Relaxed structures: CdZnSn2As4

In CdZnSn2As4 at 4.5 GPa, every As atom was replaced by Sb or Bi. Each began in the structure of CdZnSn2As4, and the atoms and the lattice relaxed at 4.5 GPa within its symmetry.

CdZnSn2As4 (I-4), at 4.5 GPa, relaxed in r2SCAN0 (VASP):
{"group": "I-4", "cell": {"a": 5.839, "c": 11.606}, "sites": [["As", "8g", 0.2378, 0.2584, 0.6302], ["Cd", "2a", 0, 0, 0], ["Sn", "2b", 0, 0, 0.5], ["Sn", "2c", 0, 0.5, 0.25], ["Zn", "2d", 0, 0.5, 0.75]]}

CdZnSn2Sb4 (I-4), at 4.5 GPa, relaxed in r2SCAN (our DFT code):
{"group": "I-4", "cell": {"a": 6.255, "c": 12.511}, "sites": [["Cd", "2a", 0, 0, 0], ["Sb", "8g", 0.2341, 0.7385, 0.8704], ["Sn", "2b", 0, 0, 0.5], ["Sn", "2c", 0, 0.5, 0.25], ["Zn", "2d", 0, 0.5, 0.75]]}

CdZnSn2Sb4 (I-4), at 4.5 GPa, relaxed in PBEsol (our DFT code):
{"group": "I-4", "cell": {"a": 6.212, "c": 12.448}, "sites": [["Cd", "2a", 0, 0, 0], ["Sb", "8g", 0.2319, 0.7387, 0.8704], ["Sn", "2b", 0, 0, 0.5], ["Sn", "2c", 0, 0.5, 0.25], ["Zn", "2d", 0, 0.5, 0.75]]}

CdZnSn2Sb4 (I-4), at 4.5 GPa, relaxed in HSE06 (our DFT code):
{"group": "I-4", "cell": {"a": 6.261, "c": 12.499}, "sites": [["Cd", "2a", 0, 0, 0], ["Sb", "8g", 0.2364, 0.7394, 0.8707], ["Sn", "2b", 0, 0, 0.5], ["Sn", "2c", 0, 0.5, 0.25], ["Zn", "2d", 0, 0.5, 0.75]]}

CdZnSn2Sb4 (I-4), at 4.5 GPa, relaxed in r2SCAN0 (VASP):
{"group": "I-4", "cell": {"a": 6.231, "c": 12.436}, "sites": [["Cd", "2a", 0, 0, 0], ["Sb", "8g", 0.2365, 0.7391, 0.8706], ["Sn", "2b", 0, 0, 0.5], ["Sn", "2c", 0, 0.5, 0.25], ["Zn", "2d", 0, 0.5, 0.75]]}

CdZnSn2Bi4 (I-4), at 4.5 GPa, relaxed in r2SCAN (our DFT code):
{"group": "I-4", "cell": {"a": 6.415, "c": 12.891}, "sites": [["Bi", "8g", 0.2319, 0.7389, 0.8705], ["Cd", "2a", 0, 0, 0], ["Sn", "2b", 0, 0, 0.5], ["Sn", "2c", 0, 0.5, 0.25], ["Zn", "2d", 0, 0.5, 0.75]]}

CdZnSn2Bi4 (I-4), at 4.5 GPa, relaxed in PBEsol (our DFT code):
{"group": "I-4", "cell": {"a": 6.373, "c": 12.827}, "sites": [["Bi", "8g", 0.2303, 0.739, 0.8706], ["Cd", "2a", 0, 0, 0], ["Sn", "2b", 0, 0, 0.5], ["Sn", "2c", 0, 0.5, 0.25], ["Zn", "2d", 0, 0.5, 0.75]]}

CdZnSn2Bi4 (I-4), at 4.5 GPa, relaxed in r2SCAN+SOC (our DFT code):
{"group": "I-4", "cell": {"a": 6.421, "c": 12.935}, "sites": [["Bi", "8g", 0.2307, 0.7385, 0.8705], ["Cd", "2a", 0, 0, 0], ["Sn", "2b", 0, 0, 0.5], ["Sn", "2c", 0, 0.5, 0.25], ["Zn", "2d", 0, 0.5, 0.75]]}

CdZnSn2Bi4 (I-4), at 4.5 GPa, relaxed in HSE06 (our DFT code):
{"group": "I-4", "cell": {"a": 6.42, "c": 12.861}, "sites": [["Bi", "8g", 0.2344, 0.7397, 0.8708], ["Cd", "2a", 0, 0, 0], ["Sn", "2b", 0, 0, 0.5], ["Sn", "2c", 0, 0.5, 0.25], ["Zn", "2d", 0, 0.5, 0.75]]}
